Relaxed structures: ZrNi2Si2

In ZrNi2Si2, one Zr atom in 5 was replaced by V, Y or Mo. All runs used one cell of 25 atoms, in which the atoms and the lattice relaxed.

V substituting for Zr in ZrNi2Si2 (I4/mmm), 1 in 5, spin-polarized, relaxed in r2SCAN:
{"group": "I4/m", "cell": {"a": 8.304, "c": 9.705}, "sites": [["Ni", "4d", 0, 0.5, 0.25], ["Ni", "16i", 0.1002, 0.7992, 0.2505], ["Si", "4e", 0, 0, 0.3808], ["Si", "16i", 0.0991, 0.2964, 0.1194], ["V", "2a", 0, 0, 0], ["Zr", "8h", 0.0986, 0.3007, 0.5]]}

V substituting for Zr in ZrNi2Si2 (I4/mmm), 1 in 5, spin-polarized, relaxed in PBEsol:
{"group": "I4/m", "cell": {"a": 8.224, "c": 9.741}, "sites": [["Ni", "4d", 0, 0.5, 0.25], ["Ni", "16i", 0.1003, 0.799, 0.2521], ["Si", "4e", 0, 0, 0.382], ["Si", "16i", 0.0981, 0.2943, 0.1182], ["V", "2a", 0, 0, 0], ["Zr", "8h", 0.0979, 0.3016, 0.5]]}

V substituting for Zr in ZrNi2Si2 (I4/mmm), 1 in 5, spin-polarized, relaxed in HSE06:
{"group": "I4/m", "cell": {"a": 8.335, "c": 9.607}, "sites": [["Ni", "4d", 0, 0.5, 0.25], ["Ni", "16i", 0.0997, 0.7992, 0.2488], ["Si", "4e", 0, 0, 0.3796], ["Si", "16i", 0.1004, 0.2978, 0.1208], ["V", "2a", 0, 0, 0], ["Zr", "8h", 0.0986, 0.3002, 0.5]]}

V substituting for Zr in ZrNi2Si2 (I4/mmm), 1 in 5, spin-polarized, relaxed in HISS:
{"group": "I4/m", "cell": {"a": 8.342, "c": 9.5}, "sites": [["Ni", "4d", 0, 0.5, 0.25], ["Ni", "16i", 0.0992, 0.7991, 0.2475], ["Si", "4e", 0, 0, 0.3786], ["Si", "16i", 0.1014, 0.299, 0.122], ["V", "2a", 0, 0, 0], ["Zr", "8h", 0.0988, 0.2996, 0.5]]}

Y substituting for Zr in ZrNi2Si2 (I4/mmm), 1 in 5, relaxed in r2SCAN:
{"group": "I4/m", "cell": {"a": 8.476, "c": 9.596}, "sites": [["Ni", "4d", 0, 0.5, 0.25], ["Ni", "16i", 0.1006, 0.7996, 0.2497], ["Si", "4e", 0, 0, 0.3778], ["Si", "16i", 0.1005, 0.3032, 0.1219], ["Y", "2a", 0, 0, 0], ["Zr", "8h", 0.1014, 0.2984, 0.5]]}

Y substituting for Zr in ZrNi2Si2 (I4/mmm), 1 in 5, relaxed in PBEsol:
{"group": "I4/m", "cell": {"a": 8.428, "c": 9.587}, "sites": [["Ni", "4d", 0, 0.5, 0.25], ["Ni", "16i", 0.1005, 0.7996, 0.2497], ["Si", "4e", 0, 0, 0.3784], ["Si", "16i", 0.1005, 0.303, 0.1213], ["Y", "2a", 0, 0, 0], ["Zr", "8h", 0.1013, 0.2985, 0.5]]}

Y substituting for Zr in ZrNi2Si2 (I4/mmm), 1 in 5, relaxed in HSE06:
{"group": "I4/m", "cell": {"a": 8.502, "c": 9.498}, "sites": [["Ni", "4d", 0, 0.5, 0.25], ["Ni", "16i", 0.1009, 0.8, 0.2498], ["Si", "4e", 0, 0, 0.377], ["Si", "16i", 0.1004, 0.3036, 0.1232], ["Y", "2a", 0, 0, 0], ["Zr", "8h", 0.1016, 0.2985, 0.5]]}

Y substituting for Zr in ZrNi2Si2 (I4/mmm), 1 in 5, relaxed in HISS:
{"group": "I4/m", "cell": {"a": 8.494, "c": 9.41}, "sites": [["Ni", "4d", 0, 0.5, 0.25], ["Ni", "16i", 0.1011, 0.8001, 0.25], ["Si", "4e", 0, 0, 0.3763], ["Si", "16i", 0.1003, 0.3036, 0.1241], ["Y", "2a", 0, 0, 0], ["Zr", "8h", 0.1016, 0.2986, 0.5]]}

Mo substituting for Zr in ZrNi2Si2 (I4/mmm), 1 in 5, relaxed in r2SCAN:
{"group": "I4/m", "cell": {"a": 8.242, "c": 9.785}, "sites": [["Mo", "2a", 0, 0, 0], ["Ni", "4d", 0, 0.5, 0.25], ["Ni", "16i", 0.0999, 0.7992, 0.2517], ["Si", "4e", 0, 0, 0.3821], ["Si", "16i", 0.0987, 0.2944, 0.1187], ["Zr", "8h", 0.0975, 0.302, 0.5]]}

Mo substituting for Zr in ZrNi2Si2 (I4/mmm), 1 in 5, relaxed in PBEsol:
{"group": "I4/m", "cell": {"a": 8.203, "c": 9.774}, "sites": [["Mo", "2a", 0, 0, 0], ["Ni", "4d", 0, 0.5, 0.25], ["Ni", "16i", 0.1, 0.7992, 0.2518], ["Si", "4e", 0, 0, 0.3825], ["Si", "16i", 0.0986, 0.2945, 0.1183], ["Zr", "8h", 0.0975, 0.3019, 0.5]]}

Mo substituting for Zr in ZrNi2Si2 (I4/mmm), 1 in 5, relaxed in HSE06:
{"group": "I4/m", "cell": {"a": 8.239, "c": 9.726}, "sites": [["Mo", "2a", 0, 0, 0], ["Ni", "4d", 0, 0.5, 0.25], ["Ni", "16i", 0.0996, 0.7988, 0.2514], ["Si", "4e", 0, 0, 0.3813], ["Si", "16i", 0.0989, 0.2938, 0.1193], ["Zr", "8h", 0.0969, 0.302, 0.5]]}

Mo substituting for Zr in ZrNi2Si2 (I4/mmm), 1 in 5, relaxed in HISS:
{"group": "I4/m", "cell": {"a": 8.222, "c": 9.644}, "sites": [["Mo", "2a", 0, 0, 0], ["Ni", "4d", 0, 0.5, 0.25], ["Ni", "16i", 0.0995, 0.7989, 0.2512], ["Si", "4e", 0, 0, 0.3807], ["Si", "16i", 0.099, 0.2938, 0.1199], ["Zr", "8h", 0.0967, 0.3019, 0.5]]}
